Relaxed structures: ZrCuSiAs

One point defect at a time was put into ZrCuSiAs: Si vacancy; As interstitial. The perfect cell has 32 atoms. Its lattice was held, and the atoms relaxed.

ZrCuSiAs (P4/nmm), relaxed in PBEsol (GPAW):
{"group": "P4/nmm", "origin": 2, "cell": {"a": 3.639, "c": 9.515}, "sites": [["As", "2c", 0.25, 0.25, 0.6793], ["Cu", "2b", 0.25, 0.75, 0.5], ["Si", "2a", 0.25, 0.75, 0], ["Zr", "2c", 0.25, 0.25, 0.2241]]}

A neutral Si vacancy in ZrCuSiAs (P4/nmm), 32-atom cell, relaxed in PBEsol (GPAW):
{"group": "I-4m2", "cell": {"a": 7.279, "c": 19.03}, "sites": [["As", "8i", 0, 0.2462, 0.8425], ["As", "8i", 0, 0.2497, 0.3393], ["Cu", "2c", 0, 0.5, 0.25], ["Cu", "2d", 0, 0.5, 0.75], ["Cu", "4e", 0, 0, 0.2489], ["Cu", "8h", 0.248, 0.252, 0.75], ["Si", "2b", 0, 0, 0.5], ["Si", "4f", 0, 0.5, 0.501], ["Si", "8g", 0.2497, 0.2497, 0.5], ["Zr", "8i", 0, 0.2493, 0.6129], ["Zr", "8i", 0, 0.257, 0.1116]]}

A neutral As interstitial in ZrCuSiAs (P4/nmm), 32-atom cell, relaxed in PBEsol (GPAW):
33
Lattice="0 7.279 0 -7.279 0 0 3.6395 3.6395 9.5151" pbc="T T T"
Si -3.643 1.82 1.045
Zr -1.778 3.633 2.04
Zr -1.778 7.285 2.04
Zr -5.429 3.649 2.078
Zr -5.429 7.27 2.078
As 0.043 1.82 2.999
As -3.586 5.459 2.979
As 0.031 5.459 2.987
As -3.601 1.82 3.41
Cu 0.056 3.673 4.708
Cu -5.437 5.459 4.695
Cu -1.736 5.459 4.705
Cu 0.056 7.245 4.708
Cu -3.58 3.753 4.802
Cu -3.58 7.165 4.802
Cu -1.661 9.099 4.797
Cu 1.756 9.099 4.809
As -1.725 3.656 6.442
As 1.864 3.669 6.443
As 1.864 7.25 6.443
As -1.725 7.263 6.442
Zr -3.535 5.459 7.259
Zr -3.575 9.099 7.331
Zr 0.077 9.099 7.288
Zr 0.058 5.459 7.464
Si -1.991 5.459 9.402
As 2.114 5.459 9.384
Si 0.027 7.501 9.423
Si 0.027 10.696 9.423
Si -3.537 7.365 9.464
Si -1.789 9.099 9.48
Si 1.909 9.099 9.467
Si -3.537 10.833 9.464
